Tetragonal Ca2RuGaN from first principles

This crystal was modelled from Ca2IrInN (P4/mmm) by replacing In by Ga, then replacing Ir by Ru.

The geometry is from r2SCAN (our DFT code, 500 eV cutoff) under symmetry constraints. Values from the hybrid HSE06 (our DFT code) and PBEsol (our DFT code) follow a separate relaxation.

Computing times, on virtual CPUs of a shared AMD EPYC server
Method | k-points | One run
r2SCAN (our DFT code) | 8×8×10 | 41 s on 1 CPU
r2SCAN (VASP) | 8×8×10 | not given
PBEsol (our DFT code) | 8×8×10 | 20 s on 1 CPU
r2SCAN+SOC (our DFT code) | 8×8×10 | 84 s on 1 CPU
HSE06 (our DFT code) | 7×7×8 | 44 s on 4 CPUs
RPA@r2SCAN (VASP) | n/a | not given
PBEsol+DMFT (w2dynamics) | 12×10×10 | not given
One run is the wall time to compute the 5-atom cell from scratch, at fixed geometry with those k-points, plus any analysis of its bands, orbitals and charges, which differs between methods. The RPA's time for a cell covers about twenty starts of its program, on the primitive cell and several k-meshes, which count as one run. DMFT's k-points and times are for primitive cells, which can have fewer atoms, and one run covers its bands and all the iterations of its loop.

A machine-learned potential finds that this structure, once disturbed, distorts and gains at least 39 meV per atom. HSE06 tends to make a metal's bands too wide and its moments too large, so a GGA is often nearer to measurement. The density of states is a broadened average over interpolated bands, and can be 20% or more from the value at the Fermi level itself.

Property | r2SCAN | HSE06 | PBEsol
Formation energy (eV/atom) | −0.576 | −0.470 | −0.545
Volume per atom (Å³) | 18.65 | 18.64 | 18.14
Bulk modulus (GPa) | n/a | 85 | 88
Density of states at E_F (states/eV per atom) | 0.28 | 0.26 | 0.30
Shear modulus (GPa) | n/a | 51 | 51
Debye temperature from elasticity (K) | n/a | 411 | 408

It has no band gap in r2SCAN. It has none in HSE06 either. Dynamical mean-field theory (PBEsol+DMFT in w2dynamics; U = 4.8 eV and J = 0.62 eV on Ru d; a static U of 6 eV on N p) describes the paramagnet at 600 K. Such results depend on U and J, and some true Mott insulators stay metals. The paramagnet is a Fermi liquid. It has a mass enhancement of 1.1 and no large unscreened d moment.

At 0 K, r2SCAN finds it unstable, with imaginary vibration at the zone centre (down to 29i cm⁻¹). The RPA's numerical error is about 5 meV per atom in a crystal with a clear gap and 15 in one without, or at times three times that, so it doesn't resolve smaller differences. In RPA@r2SCAN (VASP), at the r2SCAN geometry, this crystal's formation energy from the elements is −0.432 eV/atom.

data_Ca2RuGaN
_symmetry_space_group_name_H-M 'P4/mmm'
_symmetry_Int_Tables_number 123
_cell_length_a 4.955
_cell_length_b 4.955
_cell_length_c 3.798
_cell_angle_alpha 90
_cell_angle_beta 90
_cell_angle_gamma 90
loop_
_atom_site_label
_atom_site_fract_x
_atom_site_fract_y
_atom_site_fract_z
N1 0 0 0.5
Ca1 0 0.5 0.5
Ga1 0.5 0.5 0
Ru1 0 0 0